Crystal record: Ni4PdCuSn2 (R-3m)

Ni4PdCuSn2 was derived from Ni4AgCuSn2 (R-3m; itself made from Ni2CuSn by substitution) by replacing Ag by Pd.

Method
Structure relaxed by PBEsol in the program VASP. Relaxed separately: the machine-learned potential PET-OMat-S.

Computing times, on virtual CPUs of a shared server
Method | k-points | One run
PBEsol (VASP) | 10×10×10 | 2.1 min on 4 CPUs
PET-OMat-S | n/a | under 1 s on 1 CPU
One run is the wall time to compute the 8-atom cell from scratch, at fixed geometry with those k-points, plus any analysis of its bands, orbitals and charges, which differs between methods.

The density of states is a broadened average over interpolated bands, and can be 20% or more from the value at the Fermi level itself. The properties listed below are for a state with no moment on Ni.

Structure
Trigonal, R-3m (No. 166, hexagonal axes), with a = 4.207 Å, c = 20.674 Å
Ni 6c (0, 0, 0.3709), 6c (0, 0, 0.1192)
Cu 3a (0, 0, 0)
Pd 3b (0, 0, 1/2)
Sn 6c (0, 0, 0.2476)

Properties
Property | Method and value
Formation energy (eV/atom) | PBEsol gives −0.232, PET-OMat-S gives −0.186
Volume per atom (Å³) | PBEsol gives 13.20, PET-OMat-S gives 13.73
Density of states at E_F (states/eV per atom) | PBEsol gives 0.55

It has no band gap in PBEsol, and the states at the Fermi level are mainly Ni d.

Stability
At 0 K, PET-OMat-S finds almost no stiffness against one strain.